Relaxed structures: Hg2PI

A uniaxial stress strained Hg2PI along [11-20]. Positive strain is tensile. Indices refer to the conventional cell of the ordered crystal (R3m). The atoms and the rest of the lattice relaxed, so that the only stress is the imposed one.

Hg2PI (R3m), -2.4% uniaxial strain along [11-20], relaxed in PBE+D3(BJ) (ABINIT):
{"group": "Cm", "cell": {"a": 7.688, "b": 4.269, "c": 8.133, "beta": 109.15}, "sites": [["Hg", "2a", 0.0284, 0.5, 0.5788], ["Hg", "2a", 0.4666, 0.5, 0.9175], ["I", "2a", 0.1213, 0, 0.3569], ["P", "2a", 0.1338, 0.5, 0.8967]]}

Hg2PI (R3m), -1.2% uniaxial strain along [11-20], relaxed in PBE+D3(BJ) (ABINIT):
{"group": "Cm", "cell": {"a": 7.637, "b": 4.321, "c": 8.105, "beta": 108.79}, "sites": [["Hg", "2a", 0.0307, 0, 0.0827], ["Hg", "2a", 0.4726, 0, 0.4214], ["I", "2a", 0.3801, 0.5, 0.6427], ["P", "2a", 0.3666, 0, 0.1031]]}

Hg2PI (R3m), +1.2% uniaxial strain along [11-20], relaxed in PBE+D3(BJ) (ABINIT):
{"group": "Cm", "cell": {"a": 7.517, "b": 4.426, "c": 8.038, "beta": 107.69}, "sites": [["Hg", "2a", 0.0245, 0.5, 0.5782], ["Hg", "2a", 0.4754, 0.5, 0.9168], ["I", "2a", 0.1187, 0, 0.3579], ["P", "2a", 0.1314, 0.5, 0.8971]]}

Hg2PI (R3m), +2.4% uniaxial strain along [11-20], relaxed in PBE+D3(BJ) (ABINIT):
{"group": "Cm", "cell": {"a": 7.468, "b": 4.479, "c": 8.002, "beta": 107.12}, "sites": [["Hg", "2a", 0.0228, 0.5, 0.578], ["Hg", "2a", 0.4778, 0.5, 0.9165], ["I", "2a", 0.1186, 0, 0.3581], ["P", "2a", 0.1308, 0.5, 0.8974]]}

Hg2PI (R3m), +2.4% uniaxial strain along [11-20], other dimensions held, relaxed in PBE+D3(BJ) (ABINIT):
{"group": "Cm", "cell": {"a": 7.575, "b": 4.479, "c": 8.07, "beta": 108.23}, "sites": [["Hg", "2a", 0.0199, 0.5, 0.5779], ["Hg", "2a", 0.4797, 0.5, 0.9155], ["I", "2a", 0.1154, 0, 0.3597], ["P", "2a", 0.135, 0.5, 0.8969]]}
